Trigonal Ti2Si5C5Sn2 from first principles

Ti2Si5C5Sn2 was built from Ge2Si5C5Sn2 (R3m; itself made from SiC by substitution) by replacing Ge by Ti.

How was it computed?
We optimised the atoms and lattice with plane-wave r2SCAN in VASP, keeping the symmetry. For comparison we relaxed it with PBEsol (VASP).

Computing times, on virtual CPUs of a shared Intel Xeon server
Method | k-points | One run
r2SCAN (VASP) | 10×10×10 | 13 min on 16 CPUs
PBEsol (VASP) | 10×10×10 | 6.5 min on 16 CPUs
rMS-RPBEl (VASP) | 10×10×10 | 12 min on 16 CPUs
One run is the wall time to compute the 14-atom cell from scratch, at fixed geometry with those k-points, plus any analysis of its bands, orbitals and charges, which differs between methods.

A machine-learned potential finds that this structure, once disturbed, distorts and gains at least 126 meV per atom. r2SCAN tends to overstate a metal's moments. The formation energy's elemental references include diamond-cubic C. The density of states is a broadened average over interpolated bands, and can be 20% or more from the value at the Fermi level itself. The spins were started parallel, and another order may lie lower.

What does the calculation predict?
Property | Method and value
Formation energy (eV/atom) | r2SCAN gives 0.381, PBEsol gives 0.399
Spin moment per atom (μB) | r2SCAN gives 0.04, PBEsol gives 0.03
Volume per atom (Å³) | r2SCAN gives 14.51, PBEsol gives 14.32
Density of states within 0.4 eV of E_F (states/eV per atom) | r2SCAN gives 0.32, PBEsol gives 0.45

It has no band gap in r2SCAN, and the states at the Fermi level are mainly Ti d.

What is known of its stability?
At 0 K, the machine-learned potential MACE-MPA-0 finds it unstable, with imaginary vibration at the zone centre (down to 40i cm⁻¹). In r2SCAN it is unstable against its elements.

Where are the atoms?
The crystal is trigonal (R3m). Its primitive cell in extended XYZ format, in Å:
14
Lattice="-3.2039 0 0 1.6019 -2.7747 0 1.6019 0.9249 22.852" pbc="T T T"
C 0 -1.85 22.25
C 0 0 19.778
C 1.602 -0.925 16.648
C 0 0 9.616
C -1.602 -0.925 6.464
Si 0 -1.85 20.384
Si 1.602 -0.925 14.844
Si 0 -1.85 10.246
Si -1.602 -0.925 4.669
Si 0 -1.85 0.052
Ti 0 -1.85 12.945
Ti 0 -1.85 2.761
Sn 0 0 17.594
Sn 0 0 7.426